Relaxed structures: Si5C2Ge3

In Si5C2Ge3, one Si atom in 15 (site 3 of 5) was replaced by Al, Ga or Sb. All runs used one cell of 30 atoms, in which the atoms and the lattice relaxed.

Si5C2Ge3 (Cm), relaxed in PBE (VASP):
{"group": "Cm", "cell": {"a": 6.237, "b": 3.602, "c": 15.169, "beta": 97.88}, "sites": [["C", "2a", 0.0571, 0.5, 0.6711], ["C", "2a", 0.4447, 0.5, 0.8339], ["Ge", "2a", 0.1584, 0, 0.4758], ["Ge", "2a", 0.2505, 0.5, 0.2518], ["Ge", "2a", 0.3428, 0, 0.0278], ["Si", "2a", 0.0991, 0.5, 0.7971], ["Si", "2a", 0.2118, 0, 0.6354], ["Si", "2a", 0.3033, 0.5, 0.4106], ["Si", "2a", 0.3952, 0, 0.1859], ["Si", "2a", 0.487, 0.5, 0.9606]]}

Al substituting for Si (site 3 of 5) in Si5C2Ge3 (Cm), 1 in 15, relaxed in PBE (VASP):
30
Lattice="0.0004 6.2101 0.0001 5.3787 3.1054 0.0003 -1.7934 -1.0354 -15.1981" pbc="T T T"
Si 0.009 2.065 -14.588
Si 3.577 2.065 -14.59
Si 1.793 5.185 -14.588
C 0.008 2.065 -12.684
C 3.577 2.065 -12.686
C 1.793 5.185 -12.684
Si 1.794 1.036 -12.118
Si -0.002 4.141 -12.124
Si 3.585 4.138 -12.124
C 1.793 1.035 -10.228
C -0.001 4.14 -10.233
C 3.586 4.14 -10.233
Si 0.009 0.005 -9.672
Si 1.784 3.11 -9.672
Si 3.585 6.2 -9.672
Ge -0.023 -0.013 -7.282
Ge 1.814 3.094 -7.282
Ge 3.587 6.234 -7.282
Si 0.001 2.07 -6.266
Si 1.793 5.176 -6.266
Al 3.584 2.069 -6.092
Ge 0 2.069 -3.853
Ge 1.793 5.175 -3.853
Ge 3.586 2.07 -3.684
Si 1.764 1.019 -2.788
Si 0.029 4.123 -2.788
Si 3.585 4.174 -2.788
Ge 1.778 1.027 -0.414
Ge 0.016 4.131 -0.414
Ge 3.586 4.158 -0.414

Ga substituting for Si (site 3 of 5) in Si5C2Ge3 (Cm), 1 in 15, relaxed in PBE (VASP):
30
Lattice="-0.0001 6.2165 0.0002 5.3835 3.1081 0.0003 -1.7951 -1.0364 -15.1693" pbc="T T T"
Si 0.006 2.068 -14.565
Si 3.582 2.068 -14.567
Si 1.794 5.188 -14.564
C 0.006 2.068 -12.659
C 3.582 2.068 -12.662
C 1.794 5.188 -12.659
Si 1.796 1.037 -12.093
Si -0.002 4.145 -12.097
Si 3.589 4.142 -12.097
C 1.795 1.036 -10.203
C -0.001 4.145 -10.207
C 3.589 4.143 -10.207
Si 0.007 0.004 -9.645
Si 1.787 3.112 -9.645
Si 3.588 6.208 -9.645
Ge -0.011 -0.006 -7.252
Ge 1.803 3.103 -7.252
Ge 3.589 6.227 -7.251
Si 0 2.071 -6.243
Si 1.794 5.181 -6.243
Ga 3.587 2.071 -6.115
Ge 0 2.071 -3.838
Ge 1.794 5.18 -3.838
Ge 3.589 2.072 -3.729
Si 1.778 1.026 -2.793
Si 0.016 4.134 -2.794
Si 3.588 4.163 -2.793
Ge 1.784 1.03 -0.418
Ge 0.012 4.138 -0.419
Ge 3.589 4.158 -0.418

Sb substituting for Si (site 3 of 5) in Si5C2Ge3 (Cm), 1 in 15, relaxed in PBE (VASP):
30
Lattice="0 6.2687 -0.0002 5.4288 3.1343 -0.0004 -1.8086 -1.0442 -15.1785" pbc="T T T"
Si 0.011 2.085 -14.564
Si 3.61 2.084 -14.568
Si 1.811 5.236 -14.565
C 0.012 2.084 -12.662
C 3.609 2.084 -12.666
C 1.81 5.237 -12.662
Si 1.812 1.046 -12.119
Si -0.001 4.181 -12.126
Si 3.62 4.178 -12.127
C 1.815 1.048 -10.221
C -0.003 4.182 -10.227
C 3.62 4.175 -10.227
Si -0.001 -0.001 -9.74
Si 1.813 3.133 -9.74
Si 3.62 6.273 -9.74
Ge 0.116 0.067 -7.333
Ge 1.694 3.203 -7.333
Ge 3.621 6.134 -7.333
Si 0.001 2.09 -6.246
Si 1.81 5.225 -6.246
Sb 3.62 2.09 -6.086
Ge 0 2.089 -3.841
Ge 1.809 5.224 -3.841
Ge 3.618 2.089 -3.448
Si 1.728 0.998 -2.757
Si 0.08 4.132 -2.758
Si 3.618 4.272 -2.758
Ge 1.793 1.035 -0.379
Ge 0.018 4.169 -0.38
Ge 3.619 4.2 -0.38
